Relaxed structures: GeBiSbSe4

One point defect at a time was put into a sheet of GeBiSbSe4: Se-on-Ge antisite; Se-on-Sb antisite; Bi-on-Sb antisite. The perfect cell has 28 atoms. Its lattice was held, and the atoms relaxed.

A sheet of GeBiSbSe4, relaxed in rev-vdW-DF2 (VASP):
28
Lattice="8.0617 0 0 -4.0308 6.9816 0 0 0 23.4834" pbc="T T F"
Se 0 0 6.432
Se 4.031 0 6.432
Se -2.015 3.491 6.432
Se 2.015 3.491 6.432
Ge 2.015 1.164 7.696
Ge 6.046 1.164 7.696
Ge 0 4.654 7.696
Ge 4.031 4.654 7.696
Se 0 2.327 9.909
Se 4.031 2.327 9.909
Se -2.015 5.818 9.909
Se 2.015 5.818 9.909
Bi 0 0 11.581
Bi 4.031 0 11.581
Bi -2.015 3.491 11.581
Bi 2.015 3.491 11.581
Se 2.015 1.164 13.567
Se 6.046 1.164 13.567
Se 0 4.654 13.567
Se 4.031 4.654 13.567
Sb 0 2.327 15.473
Sb 4.031 2.327 15.473
Sb -2.015 5.818 15.473
Sb 2.015 5.818 15.473
Se 0 0 17.031
Se 4.031 0 17.031
Se -2.015 3.491 17.031
Se 2.015 3.491 17.031

A neutral Se-on-Ge antisite in a sheet of GeBiSbSe4, 28-atom cell, relaxed in rev-vdW-DF2 (VASP):
28
Lattice="8.0617 0 0 -4.0308 6.9816 0 0 0 23.4834" pbc="T T F"
Se 2.015 3.768 6.407
Se 0.24 6.843 6.407
Se 3.791 6.843 6.407
Se -2.015 3.491 6.517
Se 2.015 1.164 6.78
Ge 6.046 1.169 7.831
Ge -0.005 4.652 7.831
Ge 4.036 4.652 7.831
Se 0.027 2.312 9.928
Se 4.004 2.312 9.928
Se -2.015 5.849 9.928
Se 2.015 5.818 9.959
Bi 0.004 0.002 11.629
Bi 4.027 0.002 11.629
Bi -2.015 3.491 11.563
Bi 2.015 3.486 11.629
Se 2.015 1.164 13.606
Se 6.046 1.177 13.582
Se -0.011 4.648 13.582
Se 4.042 4.648 13.582
Sb -0.005 2.33 15.504
Sb 4.035 2.33 15.504
Sb -2.015 5.813 15.504
Sb 2.015 5.818 15.48
Se 2.015 3.499 17.047
Se 0.007 6.977 17.047
Se 4.024 6.977 17.047
Se -2.015 3.491 17.064

A neutral Se-on-Sb antisite in a sheet of GeBiSbSe4, 28-atom cell, spin-polarized, relaxed in rev-vdW-DF2 (VASP):
28
Lattice="8.0617 0 0 -4.0308 6.9816 0 0 0 23.4834" pbc="T T F"
Se 4.031 0 6.416
Se 2.019 3.493 6.437
Se 6.043 3.493 6.437
Se 4.031 6.977 6.437
Ge 2.017 1.163 7.687
Ge 6.045 1.163 7.687
Ge 0 4.656 7.687
Ge 4.031 4.654 7.748
Se 0 2.327 9.799
Se 4.031 2.276 9.869
Se -1.971 5.844 9.869
Se 1.971 5.844 9.869
Bi 0 0 11.486
Bi -2.015 3.491 11.486
Bi 2.015 3.491 11.486
Bi 4.031 0 11.798
Se 4.031 4.654 13.429
Se 1.944 1.205 13.509
Se 6.117 1.205 13.509
Se 0 4.572 13.509
Sb 4.031 2.323 15.307
Sb -2.011 5.82 15.307
Sb 2.011 5.82 15.307
Se 0 2.327 16.708
Se 4.031 0 16.889
Se 2.23 3.614 17.027
Se 5.832 3.614 17.027
Se 4.031 6.734 17.027

A neutral Bi-on-Sb antisite in a sheet of GeBiSbSe4, 28-atom cell, relaxed in rev-vdW-DF2 (VASP):
28
Lattice="8.0617 0 0 -4.0308 6.9816 0 0 0 23.4834" pbc="T T F"
Se 0 0 6.422
Se 4.031 0 6.419
Se -2.015 3.491 6.422
Se 2.015 3.491 6.422
Ge 2.017 1.162 7.687
Ge 6.044 1.162 7.687
Ge 0 4.657 7.687
Ge 4.031 4.654 7.681
Se 0 2.327 9.912
Se 4.031 2.339 9.891
Se -2.025 5.812 9.891
Se 2.025 5.812 9.891
Bi 4.031 0 11.509
Bi 0 0.001 11.587
Bi -2.014 3.49 11.587
Bi 2.014 3.49 11.587
Se 2.03 1.155 13.55
Se 6.031 1.155 13.55
Se 0 4.672 13.55
Se 4.031 4.654 13.582
Bi 0 2.327 15.457
Sb 4.031 2.339 15.503
Sb -2.025 5.812 15.503
Sb 2.025 5.812 15.503
Se 4.031 0 17.057
Se 2.073 3.524 17.073
Se 5.989 3.524 17.073
Se 4.031 6.915 17.073
